Relaxed structures: BaScAu

Films of BaScAu were cut with (100) or (101) faces. Each has the bulk's composition, and bare surfaces. Indices refer to the conventional cell of the ordered crystal (P4/nmm). The in-plane lattice was held at the bulk's, and all atoms relaxed.

The (100) surface of BaScAu (P4/nmm), 12.0 Å film, relaxed in r2SCAN:
15
Lattice="4.8838 0 0 0 7.5831 0 0 0 22.622" pbc="T T F"
Ba 0 4.727 6.196
Sc 2.442 0.254 6.632
Au 0 1.509 6.869
Au 2.442 6.149 8.757
Sc 0 7.418 8.933
Ba 2.442 2.878 8.985
Au 0 1.25 11.311
Ba 0 4.66 11.311
Sc 2.442 7.434 11.311
Ba 2.442 2.878 13.637
Sc 0 7.418 13.689
Au 2.442 6.149 13.865
Au 0 1.509 15.753
Sc 2.442 0.254 15.99
Ba 0 4.727 16.426

The (100) surface of BaScAu (P4/nmm), 12.0 Å film, relaxed in PBEsol:
15
Lattice="4.8178 0 0 0 7.4507 0 0 0 22.622" pbc="T T F"
Ba 0 4.681 6.281
Sc 2.409 0.242 6.66
Au 0 1.511 6.907
Au 2.409 6.015 8.779
Ba 2.409 2.799 9.018
Sc 0 7.296 8.958
Au 0 1.243 11.311
Ba 0 4.564 11.311
Sc 2.409 7.287 11.311
Ba 2.409 2.799 13.604
Sc 0 7.296 13.664
Au 2.409 6.015 13.843
Au 0 1.511 15.715
Sc 2.409 0.242 15.962
Ba 0 4.681 16.341

The (101) surface of BaScAu (P4/nmm), 12.1 Å film, relaxed in r2SCAN:
18
Lattice="9.0197 0 0 0 4.8838 0 0 0 24.5909" pbc="T T F"
Au 6.626 0 6.759
Ba 4.177 2.442 7.22
Sc 7.78 2.442 7.393
Ba 1.095 0 8.678
Sc 6.333 0 9.354
Au 7.506 2.442 10.054
Au 3.836 0 10.566
Sc 4.981 2.442 11.229
Ba 1.358 2.442 11.772
Ba 7.441 0 12.819
Sc 3.818 0 13.362
Au 4.962 2.442 14.025
Au 1.293 0 14.537
Sc 2.465 2.442 15.237
Ba 7.704 2.442 15.913
Sc 1.019 0 17.197
Ba 4.622 0 17.371
Au 2.172 2.442 17.832

The (101) surface of BaScAu (P4/nmm), 12.1 Å film, relaxed in PBEsol:
18
Lattice="8.8726 0 0 0 4.8178 0 0 0 24.5909" pbc="T T F"
Au 6.467 0 6.787
Ba 4.09 2.409 7.362
Sc 7.634 2.409 7.4
Ba 1.047 0 8.758
Sc 6.238 0 9.373
Au 7.417 2.409 10.057
Au 3.761 0 10.566
Sc 4.916 2.409 11.251
Ba 1.335 2.409 11.79
Ba 7.32 0 12.801
Sc 3.74 0 13.34
Au 4.895 2.409 14.025
Au 1.238 0 14.534
Sc 2.418 2.409 15.218
Ba 7.608 2.409 15.833
Sc 1.022 0 17.191
Ba 4.565 0 17.229
Au 2.188 2.409 17.804
